Relaxed structures from a DFT study of InP (F-43m) with Cd on 6.25% of the In sites (1.2×10²¹ cm⁻³); periodic array of neutral dopants, at the undoped r2SCAN+rVV10 lattice

They can include metastable forms, forms that only their symmetry keeps from distorting, and reference structures, such as a clean host or a free molecule. Many lattices were held, and may come from another functional.

A doped cell (CdIn15P16), relaxed in r2SCAN on the undoped crystal's lattice:
{"group": "I-43m", "cell": {"a": 11.771}, "sites": [["Cd", "2a", 0, 0, 0], ["In", "6b", 0, 0, 0.5], ["In", "24g", 0.0017, 0.2494, 0.2494], ["P", "8c", 0.1249, 0.1249, 0.1249], ["P", "24g", 0.1246, 0.1246, 0.6255]]}
